Relaxed structures: Ge2BiSbTe5

In Ge2BiSbTe5, every Sb atom was replaced by Ga or In. Each began in the structure of Ge2BiSbTe5, and the atoms and the lattice relaxed within its symmetry.

Ge2BiSbTe5 (Cm), relaxed in LDA (GPAW):
{"group": "Cm", "cell": {"a": 13.307, "b": 5.998, "c": 9.418, "beta": 134.69}, "sites": [["Bi", "2a", 0.3132, 0, 0.2092], ["Ge", "2a", 0.0859, 0, 0.3659], ["Ge", "2a", 0.4863, 0, 0.9858], ["Sb", "2a", 0.1836, 0.5, 0.7931], ["Te", "2a", 0.117, 0.5, 0.4109], ["Te", "2a", 0.2055, 0, 0.7973], ["Te", "2a", 0.3098, 0.5, 0.2173], ["Te", "2a", 0.3994, 0, 0.6169], ["Te", "2a", 0.4994, 0.5, 0.0036]]}

Ge2BiSbTe5 (Cm), relaxed in vdW-DF2 (VASP):
{"group": "Cm", "cell": {"a": 14.196, "b": 6.396, "c": 10.091, "beta": 131.35}, "sites": [["Bi", "2a", 0.2952, 0, 0.1838], ["Ge", "2a", 0.0681, 0, 0.355], ["Ge", "2a", 0.4835, 0, 0.9636], ["Sb", "2a", 0.1663, 0.5, 0.7588], ["Te", "2a", 0.0145, 0, 0.0268], ["Te", "2a", 0.1108, 0.5, 0.4215], ["Te", "2a", 0.2248, 0, 0.8208], ["Te", "2a", 0.3226, 0.5, 0.2402], ["Te", "2a", 0.4142, 0, 0.6296]]}

Ge2BiSbTe5 (Cm), relaxed in r2SCAN0 (our DFT code):
{"group": "Cm", "cell": {"a": 13.546, "b": 6.078, "c": 9.59, "beta": 132.07}, "sites": [["Bi", "2a", 0.2971, 0, 0.1872], ["Ge", "2a", 0.0692, 0, 0.3572], ["Ge", "2a", 0.4856, 0, 0.9697], ["Sb", "2a", 0.1712, 0.5, 0.7651], ["Te", "2a", 0.0114, 0, 0.0243], ["Te", "2a", 0.1092, 0.5, 0.4176], ["Te", "2a", 0.2224, 0, 0.8155], ["Te", "2a", 0.3193, 0.5, 0.2318], ["Te", "2a", 0.4146, 0, 0.6315]]}

Ge2BiSbTe5 (Cm), relaxed in HSE06 (our DFT code):
{"group": "Cm", "cell": {"a": 13.61, "b": 6.089, "c": 9.62, "beta": 133.05}, "sites": [["Bi", "2a", 0.3015, 0, 0.193], ["Ge", "2a", 0.072, 0, 0.3586], ["Ge", "2a", 0.4875, 0, 0.9742], ["Sb", "2a", 0.1742, 0.5, 0.7734], ["Te", "2a", 0.0087, 0, 0.0206], ["Te", "2a", 0.1088, 0.5, 0.4158], ["Te", "2a", 0.2207, 0, 0.8132], ["Te", "2a", 0.315, 0.5, 0.2233], ["Te", "2a", 0.4116, 0, 0.628]]}

Ge2BiSbTe5 (Cm), relaxed in rev-vdW-DF2 (CP2K):
{"group": "Cm", "cell": {"a": 13.739, "b": 6.219, "c": 9.709, "beta": 134.09}, "sites": [["Bi", "2a", 0.3147, 0, 0.2074], ["Ge", "2a", 0.0782, 0, 0.3539], ["Ge", "2a", 0.4824, 0, 0.9798], ["Sb", "2a", 0.1804, 0.5, 0.793], ["Te", "2a", 0.0021, 0, 0.0026], ["Te", "2a", 0.1177, 0.5, 0.4156], ["Te", "2a", 0.2076, 0, 0.8027], ["Te", "2a", 0.3128, 0.5, 0.224], ["Te", "2a", 0.4041, 0, 0.621]]}

Ge2BiGaTe5 (Cm), unstable to distortion according to a learned potential, relaxed in PBEsol (our DFT code):
{"group": "Cm", "cell": {"a": 13.29, "b": 5.983, "c": 9.385, "beta": 133.52}, "sites": [["Bi", "2a", 0.3061, 0, 0.4003], ["Ga", "2a", 0.1524, 0.5, 0.5494], ["Ge", "2a", 0.0928, 0, 0.8012], ["Ge", "2a", 0.4846, 0, 0.9756], ["Te", "2a", 0.0116, 0, 0.0018], ["Te", "2a", 0.1273, 0.5, 0.8107], ["Te", "2a", 0.2127, 0, 0.6204], ["Te", "2a", 0.3053, 0.5, 0.4543], ["Te", "2a", 0.4073, 0, 0.1862]]}

Ge2BiGaTe5 (Cm), unstable to distortion according to a learned potential, relaxed in vdW-DF2 (VASP):
{"group": "Cm", "cell": {"a": 14.417, "b": 6.411, "c": 9.886, "beta": 132.79}, "sites": [["Bi", "2a", 0.3038, 0, 0.4031], ["Ga", "2a", 0.145, 0.5, 0.5366], ["Ge", "2a", 0.0785, 0, 0.7913], ["Ge", "2a", 0.4768, 0, 0.9754], ["Te", "2a", 0.0256, 0, 0.0191], ["Te", "2a", 0.1252, 0.5, 0.7945], ["Te", "2a", 0.223, 0, 0.6238], ["Te", "2a", 0.3079, 0.5, 0.464], ["Te", "2a", 0.4142, 0, 0.1922]]}

Ge2BiGaTe5 (Cm), unstable to distortion according to a learned potential, relaxed in r2SCAN0 (our DFT code):
{"group": "Cm", "cell": {"a": 13.652, "b": 6.065, "c": 9.431, "beta": 133.01}, "sites": [["Bi", "2a", 0.3063, 0, 0.4064], ["Ga", "2a", 0.1457, 0.5, 0.5386], ["Ge", "2a", 0.0821, 0, 0.7931], ["Ge", "2a", 0.4806, 0, 0.9779], ["Te", "2a", 0.0227, 0, 0.0126], ["Te", "2a", 0.1226, 0.5, 0.7939], ["Te", "2a", 0.2216, 0, 0.6241], ["Te", "2a", 0.3059, 0.5, 0.4647], ["Te", "2a", 0.4124, 0, 0.1887]]}

Ge2BiGaTe5 (Cm), unstable to distortion according to a learned potential, relaxed in HSE06 (our DFT code):
{"group": "Cm", "cell": {"a": 13.61, "b": 6.065, "c": 9.455, "beta": 133.07}, "sites": [["Bi", "2a", 0.3064, 0, 0.4049], ["Ga", "2a", 0.146, 0.5, 0.5403], ["Ge", "2a", 0.0854, 0, 0.7954], ["Ge", "2a", 0.4824, 0, 0.9777], ["Te", "2a", 0.0214, 0, 0.0106], ["Te", "2a", 0.1222, 0.5, 0.797], ["Te", "2a", 0.2204, 0, 0.6239], ["Te", "2a", 0.3056, 0.5, 0.4636], ["Te", "2a", 0.4102, 0, 0.1867]]}

Ge2BiGaTe5 (Cm), unstable to distortion according to a learned potential, relaxed in rev-vdW-DF2 (CP2K):
{"group": "Cm", "cell": {"a": 13.691, "b": 6.144, "c": 9.571, "beta": 133.55}, "sites": [["Bi", "2a", 0.3079, 0, 0.4012], ["Ga", "2a", 0.149, 0.5, 0.5482], ["Ge", "2a", 0.0872, 0, 0.7978], ["Ge", "2a", 0.4816, 0, 0.971], ["Te", "2a", 0.0148, 0, 0.0078], ["Te", "2a", 0.1329, 0.5, 0.8154], ["Te", "2a", 0.2126, 0, 0.615], ["Te", "2a", 0.3041, 0.5, 0.4555], ["Te", "2a", 0.41, 0, 0.188]]}

Ge2BiInTe5 (Cm), unstable to distortion according to a learned potential, relaxed in PBEsol (our DFT code):
{"group": "Cm", "cell": {"a": 13.377, "b": 6.042, "c": 9.43, "beta": 134.77}, "sites": [["Bi", "2a", 0.3156, 0, 0.2116], ["Ge", "2a", 0.0926, 0, 0.3777], ["Ge", "2a", 0.4833, 0, 0.9811], ["In", "2a", 0.1853, 0.5, 0.7926], ["Te", "2a", 0.1208, 0.5, 0.4193], ["Te", "2a", 0.2043, 0, 0.7951], ["Te", "2a", 0.3026, 0.5, 0.202], ["Te", "2a", 0.3989, 0, 0.6149], ["Te", "2a", 0.4966, 0.5, 0.0056]]}

Ge2BiInTe5 (Cm), unstable to distortion according to a learned potential, relaxed in LDA (GPAW):
{"group": "Cm", "cell": {"a": 13.224, "b": 5.977, "c": 9.329, "beta": 134.85}, "sites": [["Bi", "2a", 0.3151, 0, 0.4191], ["Ge", "2a", 0.094, 0, 0.8087], ["Ge", "2a", 0.4836, 0, 0.9851], ["In", "2a", 0.1867, 0.5, 0.5792], ["Te", "2a", 0.1219, 0.5, 0.8242], ["Te", "2a", 0.202, 0, 0.6121], ["Te", "2a", 0.3024, 0.5, 0.401], ["Te", "2a", 0.3989, 0, 0.1833], ["Te", "2a", 0.4954, 0.5, 0.9873]]}

Ge2BiInTe5 (Cm), unstable to distortion according to a learned potential, relaxed in vdW-DF2 (VASP):
{"group": "Cm", "cell": {"a": 14.562, "b": 6.419, "c": 9.997, "beta": 132.78}, "sites": [["Bi", "2a", 0.307, 0, 0.2099], ["Ge", "2a", 0.0794, 0, 0.3641], ["Ge", "2a", 0.4767, 0, 0.9718], ["In", "2a", 0.1531, 0.5, 0.7594], ["Te", "2a", 0.0249, 0, 0.0338], ["Te", "2a", 0.1153, 0.5, 0.4301], ["Te", "2a", 0.2262, 0, 0.8293], ["Te", "2a", 0.3127, 0.5, 0.1728], ["Te", "2a", 0.4046, 0, 0.6289]]}

Ge2BiInTe5 (Cm), unstable to distortion according to a learned potential, relaxed in r2SCAN0 (our DFT code):
{"group": "Cm", "cell": {"a": 13.852, "b": 6.084, "c": 9.535, "beta": 133.17}, "sites": [["Bi", "2a", 0.3105, 0, 0.2107], ["Ge", "2a", 0.0809, 0, 0.367], ["Ge", "2a", 0.4814, 0, 0.9774], ["In", "2a", 0.1536, 0.5, 0.7595], ["Te", "2a", 0.0215, 0, 0.0338], ["Te", "2a", 0.1128, 0.5, 0.4262], ["Te", "2a", 0.2268, 0, 0.8272], ["Te", "2a", 0.31, 0.5, 0.1699], ["Te", "2a", 0.4027, 0, 0.6284]]}

Ge2BiInTe5 (Cm), unstable to distortion according to a learned potential, relaxed in HSE06 (our DFT code):
{"group": "Cm", "cell": {"a": 13.866, "b": 6.088, "c": 9.551, "beta": 133.38}, "sites": [["Bi", "2a", 0.31, 0, 0.2121], ["Ge", "2a", 0.0836, 0, 0.3714], ["Ge", "2a", 0.4836, 0, 0.9812], ["In", "2a", 0.1536, 0.5, 0.7582], ["Te", "2a", 0.0208, 0, 0.0339], ["Te", "2a", 0.1124, 0.5, 0.4227], ["Te", "2a", 0.2262, 0, 0.8252], ["Te", "2a", 0.3092, 0.5, 0.1695], ["Te", "2a", 0.4005, 0, 0.6258]]}

Ge2BiInTe5 (Cm), unstable to distortion according to a learned potential, relaxed in rev-vdW-DF2 (CP2K):
{"group": "Cm", "cell": {"a": 13.609, "b": 6.206, "c": 9.642, "beta": 134.52}, "sites": [["Bi", "2a", 0.3201, 0, 0.2137], ["Ge", "2a", 0.0885, 0, 0.3682], ["Ge", "2a", 0.4774, 0, 0.9739], ["In", "2a", 0.1878, 0.5, 0.798], ["Te", "2a", 0.1241, 0.5, 0.4245], ["Te", "2a", 0.2009, 0, 0.7971], ["Te", "2a", 0.3043, 0.5, 0.2065], ["Te", "2a", 0.4022, 0, 0.6174], ["Te", "2a", 0.4947, 0.5, 0.0007]]}

Ge2BiGaTe5 (Cm), held on the lattice of Ge2BiSbTe5, relaxed in r2SCAN (our DFT code):
{"group": "Cm", "cell": {"a": 13.679, "b": 6.13, "c": 9.643, "beta": 133.0}, "sites": [["Bi", "2a", 0.3083, 0, 0.2068], ["Ga", "2a", 0.1476, 0.5, 0.7527], ["Ge", "2a", 0.0811, 0, 0.3703], ["Ge", "2a", 0.48, 0, 0.9769], ["Te", "2a", 0.0225, 0, 0.0383], ["Te", "2a", 0.1275, 0.5, 0.4573], ["Te", "2a", 0.2202, 0, 0.8219], ["Te", "2a", 0.3018, 0.5, 0.1402], ["Te", "2a", 0.4108, 0, 0.6355]]}

Ge2BiGaTe5 (Cm), held on the lattice of Ge2BiSbTe5, relaxed in PBEsol (our DFT code):
{"group": "Cm", "cell": {"a": 13.449, "b": 6.059, "c": 9.514, "beta": 134.61}, "sites": [["Bi", "2a", 0.3078, 0, 0.2098], ["Ga", "2a", 0.1549, 0.5, 0.7553], ["Ge", "2a", 0.0923, 0, 0.3851], ["Ge", "2a", 0.4845, 0, 0.9874], ["Te", "2a", 0.0119, 0, 0.029], ["Te", "2a", 0.1311, 0.5, 0.4491], ["Te", "2a", 0.2108, 0, 0.8076], ["Te", "2a", 0.3001, 0.5, 0.1487], ["Te", "2a", 0.4065, 0, 0.6281]]}

Ge2BiGaTe5 (Cm), held on the lattice of Ge2BiSbTe5, relaxed in vdW-DF2 (VASP):
{"group": "Cm", "cell": {"a": 14.194, "b": 6.394, "c": 10.096, "beta": 131.32}, "sites": [["Bi", "2a", 0.3055, 0, 0.2014], ["Ga", "2a", 0.1447, 0.5, 0.7491], ["Ge", "2a", 0.0743, 0, 0.3621], ["Ge", "2a", 0.4771, 0, 0.9696], ["Te", "2a", 0.0293, 0, 0.0446], ["Te", "2a", 0.1297, 0.5, 0.4619], ["Te", "2a", 0.224, 0, 0.8312], ["Te", "2a", 0.3023, 0.5, 0.1406], ["Te", "2a", 0.4131, 0, 0.6396]]}

Ge2BiGaTe5 (Cm), held on the lattice of Ge2BiSbTe5, relaxed in r2SCAN0 (our DFT code):
{"group": "Cm", "cell": {"a": 13.547, "b": 6.078, "c": 9.59, "beta": 132.08}, "sites": [["Bi", "2a", 0.3066, 0, 0.2022], ["Ga", "2a", 0.1466, 0.5, 0.7512], ["Ge", "2a", 0.0774, 0, 0.3669], ["Ge", "2a", 0.4812, 0, 0.977], ["Te", "2a", 0.0254, 0, 0.042], ["Te", "2a", 0.1273, 0.5, 0.4582], ["Te", "2a", 0.2229, 0, 0.8268], ["Te", "2a", 0.2998, 0.5, 0.1353], ["Te", "2a", 0.4128, 0, 0.6404]]}

Ge2BiGaTe5 (Cm), held on the lattice of Ge2BiSbTe5, relaxed in HSE06 (our DFT code):
{"group": "Cm", "cell": {"a": 13.608, "b": 6.088, "c": 9.62, "beta": 133.06}, "sites": [["Bi", "2a", 0.3075, 0, 0.2046], ["Ga", "2a", 0.1464, 0.5, 0.7502], ["Ge", "2a", 0.0831, 0, 0.3737], ["Ge", "2a", 0.4831, 0, 0.9805], ["Te", "2a", 0.0233, 0, 0.041], ["Te", "2a", 0.1273, 0.5, 0.4554], ["Te", "2a", 0.2205, 0, 0.8226], ["Te", "2a", 0.2999, 0.5, 0.1369], ["Te", "2a", 0.409, 0, 0.635]]}

Ge2BiGaTe5 (Cm), held on the lattice of Ge2BiSbTe5, relaxed in rev-vdW-DF2 (CP2K):
{"group": "Cm", "cell": {"a": 13.739, "b": 6.219, "c": 9.708, "beta": 134.1}, "sites": [["Bi", "2a", 0.3094, 0, 0.2122], ["Ga", "2a", 0.1504, 0.5, 0.7496], ["Ge", "2a", 0.0872, 0, 0.3767], ["Ge", "2a", 0.4813, 0, 0.9861], ["Te", "2a", 0.0153, 0, 0.0285], ["Te", "2a", 0.136, 0.5, 0.4556], ["Te", "2a", 0.2112, 0, 0.8131], ["Te", "2a", 0.3004, 0.5, 0.1464], ["Te", "2a", 0.4088, 0, 0.6317]]}
